Relaxed structures: MgLa2Zn4Si3

The amount of Ni in MgLa2Zn4Si3 was varied, by putting it in place of one Zn atom (site 3 of 3) in cells of 40, 20 and 10 atoms. In each cell the atoms and the lattice relaxed.

MgLa2Zn4Si3 (P-4m2), relaxed in PBEsol (our DFT code):
{"group": "P-4m2", "cell": {"a": 4.195, "c": 10.617}, "sites": [["La", "2g", 0, 0.5, 0.7393], ["Mg", "1a", 0, 0, 0], ["Si", "1b", 0.5, 0.5, 0], ["Si", "2g", 0, 0.5, 0.368], ["Zn", "1c", 0.5, 0.5, 0.5], ["Zn", "1d", 0, 0, 0.5], ["Zn", "2g", 0, 0.5, 0.1417]]}

MgLa2Zn4Si3 (P-4m2), relaxed in r2SCAN-L (VASP):
{"group": "P-4m2", "cell": {"a": 4.242, "c": 10.668}, "sites": [["La", "2g", 0, 0.5, 0.7404], ["Mg", "1a", 0, 0, 0], ["Si", "1b", 0.5, 0.5, 0], ["Si", "2g", 0, 0.5, 0.3683], ["Zn", "1c", 0.5, 0.5, 0.5], ["Zn", "1d", 0, 0, 0.5], ["Zn", "2g", 0, 0.5, 0.1408]]}

MgLa2Zn4Si3 (P-4m2), relaxed in OFR2 (VASP):
{"group": "P-4m2", "cell": {"a": 4.212, "c": 10.604}, "sites": [["La", "2g", 0, 0.5, 0.74], ["Mg", "1a", 0, 0, 0], ["Si", "1b", 0.5, 0.5, 0], ["Si", "2g", 0, 0.5, 0.3683], ["Zn", "1c", 0.5, 0.5, 0.5], ["Zn", "1d", 0, 0, 0.5], ["Zn", "2g", 0, 0.5, 0.1412]]}

MgLa2Zn4Si3 (P-4m2), relaxed in HSE06 (our DFT code):
{"group": "P-4m2", "cell": {"a": 4.234, "c": 10.828}, "sites": [["La", "2g", 0, 0.5, 0.7409], ["Mg", "1a", 0, 0, 0], ["Si", "1b", 0.5, 0.5, 0], ["Si", "2g", 0, 0.5, 0.3663], ["Zn", "1c", 0.5, 0.5, 0.5], ["Zn", "1d", 0, 0, 0.5], ["Zn", "2g", 0, 0.5, 0.141]]}

Ni substituting for Zn (site 3 of 3) in MgLa2Zn4Si3 (P-4m2), 6.25% Ni, relaxed in r2SCAN (our DFT code):
40
Lattice="8.4723 0 0 0 8.4892 0 4.2361 -4.2446 10.5885" pbc="T T T"
Si 2.127 6.367 0.001
Si 6.345 6.367 0.001
Zn 2.126 0.012 1.482
Zn 6.346 0.012 1.482
Zn 2.126 4.232 1.482
Zn 6.346 4.232 1.482
La 4.236 2.122 2.707
La 8.472 6.367 2.733
La 8.472 2.122 2.753
La 4.236 6.367 2.756
Si 2.109 -0.006 3.909
Si 6.363 -0.006 3.909
Si 2.109 4.25 3.909
Si 6.363 4.25 3.909
Zn 6.412 -2.122 5.32
Zn 10.532 -2.122 5.32
Zn 4.236 0.005 5.289
Zn 8.472 -0.05 5.323
Zn 2.117 2.122 5.294
Zn 6.355 2.122 5.294
Zn 4.236 4.24 5.289
Zn 8.472 4.294 5.323
Si 4.236 -2.122 6.665
Si 4.236 2.122 6.679
Si 8.472 2.122 6.686
Si 8.472 -2.122 6.865
La 6.366 -0.022 7.838
La 10.578 -0.022 7.838
La 6.366 4.267 7.838
La 10.578 4.267 7.838
Zn 4.236 -2.122 9.101
Zn 4.236 2.122 9.102
Zn 8.472 2.122 9.117
Ni 8.472 -2.122 9.153
Mg 8.472 -4.184 10.542
Si 6.46 -2.122 10.5
Si 10.485 -2.122 10.5
Mg 8.472 -0.06 10.542
Mg 4.236 -4.227 10.585
Mg 4.236 -0.017 10.585

Ni substituting for Zn (site 3 of 3) in MgLa2Zn4Si3 (P-4m2), 6.25% Ni, relaxed in PBEsol (our DFT code):
40
Lattice="8.382 0 0 0 8.3955 0 4.191 -4.1978 10.5129" pbc="T T T"
Mg 0 0.02 -0.001
Mg 0 4.177 -0.001
Si 2.106 6.297 0.003
Si 6.276 6.297 0.003
Zn 2.105 0.015 1.475
Zn 6.277 0.015 1.475
Zn 2.105 4.183 1.475
Zn 6.277 4.183 1.475
La 4.191 2.099 2.697
La 8.382 2.099 2.744
La 4.191 6.297 2.744
La 8.382 6.297 2.719
Si 2.087 -0.007 3.877
Si 6.295 -0.007 3.877
Si 2.087 4.204 3.877
Si 6.295 4.204 3.877
Zn 6.345 -2.099 5.283
Zn 10.419 -2.099 5.283
Zn 8.382 -0.053 5.286
Zn 4.191 0.006 5.251
Zn 2.097 2.099 5.255
Zn 6.285 2.099 5.255
Zn 4.191 4.192 5.251
Zn 8.382 4.251 5.286
Si 4.191 -2.099 6.62
Si 4.191 2.099 6.64
Si 8.382 2.099 6.634
Si 8.382 -2.099 6.825
La 6.296 -0.017 7.778
La 10.468 -0.017 7.778
La 6.296 4.215 7.778
La 10.468 4.215 7.778
Zn 4.191 -2.099 9.028
Zn 4.191 2.099 9.038
Zn 8.382 2.099 9.037
Ni 8.382 -2.099 9.088
Si 6.385 -2.099 10.419
Si 10.379 -2.099 10.419
Mg 8.382 -4.152 10.466
Mg 8.382 -0.046 10.466

Ni substituting for Zn (site 3 of 3) in MgLa2Zn4Si3 (P-4m2), 6.25% Ni, relaxed in HSE06 (our DFT code):
40
Lattice="8.4677 0 0 0 8.4764 0 4.2339 -4.2382 10.7082" pbc="T T T"
Mg 0 0.017 0
Mg 0 4.221 0
Si 2.126 6.357 0.001
Si 6.342 6.357 0.001
Zn 2.13 0.017 1.492
Zn 6.338 0.017 1.492
Zn 2.13 4.222 1.492
Zn 6.338 4.222 1.492
La 4.234 2.119 2.739
La 8.468 2.119 2.78
La 4.234 6.357 2.771
La 8.468 6.357 2.754
Si 2.108 -0.006 3.93
Si 6.36 -0.006 3.93
Si 2.108 4.245 3.93
Si 6.36 4.245 3.93
Zn 4.234 -0.001 5.349
Zn 4.234 4.239 5.349
Zn 6.41 -2.119 5.384
Zn 10.525 -2.119 5.384
Zn 8.468 -0.05 5.387
Zn 6.355 2.119 5.356
Zn 10.58 2.119 5.356
Zn 8.468 4.288 5.387
Si 4.234 -2.119 6.768
Si 4.234 2.119 6.775
Si 8.468 2.119 6.789
Si 8.468 -2.119 6.97
La 6.361 -0.022 7.938
La 10.575 -0.022 7.938
La 6.361 4.26 7.938
La 10.575 4.26 7.938
Zn 4.234 -2.119 9.211
Zn 4.234 2.119 9.208
Zn 8.468 2.119 9.228
Ni 8.468 -2.119 9.258
Mg 8.468 -4.163 10.648
Si 6.455 -2.119 10.611
Si 10.48 -2.119 10.611
Mg 8.468 -0.075 10.648

Ni substituting for Zn (site 3 of 3) in MgLa2Zn4Si3 (P-4m2), 12.5% Ni, relaxed in r2SCAN (our DFT code):
20
Lattice="4.2322 -4.2386 0 -4.2322 -4.2386 0 -4.2322 0 -10.5163" pbc="T T T"
Zn -6.348 -4.239 -9.057
Zn -2.116 -4.239 -9.057
La -4.232 -6.358 -7.812
La -4.232 -2.119 -7.844
Si -6.348 -4.239 -6.626
Si -2.116 -4.239 -6.626
Zn -2.068 -6.358 -5.232
Zn 0 -4.284 -5.238
Zn -4.232 -4.193 -5.238
Zn -2.164 -2.119 -5.232
Si 0 -2.119 -3.872
Si 0 -6.358 -3.695
La -2.116 -4.239 -2.74
La 2.116 -4.239 -2.74
Ni 0 -6.358 -1.417
Zn 0 -2.119 -1.438
Si -2.019 -6.358 -0.089
Si 2.019 -6.358 -0.089
Mg 0 -8.416 -0.045
Mg 0 -4.3 -0.045

Ni substituting for Zn (site 3 of 3) in MgLa2Zn4Si3 (P-4m2), 12.5% Ni, relaxed in PBEsol (our DFT code):
20
Lattice="4.1904 -4.1967 0 -4.1904 -4.1967 0 -4.1904 0 -10.4261" pbc="T T T"
Zn -6.286 -4.197 -8.976
Zn -2.095 -4.197 -8.976
La -4.19 -2.098 -7.766
La -4.19 -6.295 -7.737
Si -6.286 -4.197 -6.574
Si -2.095 -4.197 -6.574
Zn -2.044 -6.295 -5.187
Zn 0 -4.246 -5.192
Zn -4.19 -4.147 -5.192
Zn -2.146 -2.098 -5.187
Si 0 -2.098 -3.845
Si 0 -6.295 -3.653
La -2.095 -4.197 -2.721
La 2.095 -4.197 -2.721
Ni 0 -6.295 -1.396
Zn 0 -2.098 -1.442
Si -2.006 -6.295 -0.09
Si 2.006 -6.295 -0.09
Mg 0 -8.35 -0.044
Mg 0 -4.241 -0.044

Ni substituting for Zn (site 3 of 3) in MgLa2Zn4Si3 (P-4m2), 12.5% Ni, relaxed in HSE06 (our DFT code):
20
Lattice="4.2336 -4.2342 0 -4.2336 -4.2342 0 -4.2336 0 -10.6088" pbc="T T T"
Zn -6.35 -4.234 -9.146
Zn -2.117 -4.234 -9.146
La -4.234 -6.351 -7.893
La -4.234 -2.117 -7.922
Si -6.35 -4.234 -6.705
Si -2.117 -4.234 -6.705
Zn -2.069 -6.351 -5.274
Zn 0 -4.278 -5.281
Zn -4.234 -4.191 -5.281
Zn -2.164 -2.117 -5.274
Si 0 -2.117 -3.875
Si 0 -6.351 -3.698
La -2.117 -4.234 -2.755
La 2.117 -4.234 -2.755
Ni 0 -6.351 -1.423
Zn 0 -2.117 -1.437
Mg 0 -8.394 -0.056
Si -2.023 -6.351 -0.093
Si 2.023 -6.351 -0.093
Mg 0 -4.309 -0.056

Ni substituting for Zn (site 3 of 3) in MgLa2Zn4Si3 (P-4m2), 25% Ni, relaxed in r2SCAN (our DFT code):
10
Lattice="0 -4.2419 0 4.1965 0 0 0 0 10.4284" pbc="T T T"
Zn 2.098 0 1.435
La 0 -2.121 2.58
Si 2.098 0 3.875
Zn 2.098 -2.121 5.251
Zn 0 0 5.257
Si 0 -2.121 6.788
La 2.098 0 7.716
Ni 0 -2.121 9.058
Si 2.098 -2.121 10.269
Mg 0 0 10.341

Ni substituting for Zn (site 3 of 3) in MgLa2Zn4Si3 (P-4m2), 25% Ni, relaxed in PBEsol (our DFT code):
10
Lattice="0 -4.2016 0 4.1628 0 0 0 0 10.3212" pbc="T T T"
Zn 2.081 0 1.42
La 0 -2.101 2.571
Si 2.081 0 3.829
Zn 2.081 -2.101 5.198
Zn 0 0 5.202
Si 0 -2.101 6.715
La 2.081 0 7.633
Ni 0 -2.101 8.966
Si 2.081 -2.101 10.157
Mg 0 0 10.237

Ni substituting for Zn (site 3 of 3) in MgLa2Zn4Si3 (P-4m2), 25% Ni, relaxed in OFR2 (VASP):
10
Lattice="0 -4.2055 0 4.1654 0 0 0 0 10.3534" pbc="T T T"
Zn 2.083 0 1.428
La 0 -2.103 2.564
Si 2.083 0 3.843
Zn 2.083 -2.103 5.211
Zn 0 0 5.221
Si 0 -2.103 6.734
La 2.083 0 7.658
Ni 0 -2.103 8.992
Si 2.083 -2.103 10.198
Mg 0 0 10.27

Ni substituting for Zn (site 3 of 3) in MgLa2Zn4Si3 (P-4m2), 25% Ni, relaxed in HSE06 (our DFT code):
10
Lattice="0 -4.2443 0 4.1947 0 0 0 0 10.4965" pbc="T T T"
Zn 2.097 0 1.433
La 0 -2.122 2.583
Si 2.097 0 3.886
Zn 2.097 -2.122 5.287
Zn 0 0 5.298
Si 0 -2.122 6.876
La 2.097 0 7.761
Ni 0 -2.122 9.137
Si 2.097 -2.122 10.327
Mg 0 0 10.39
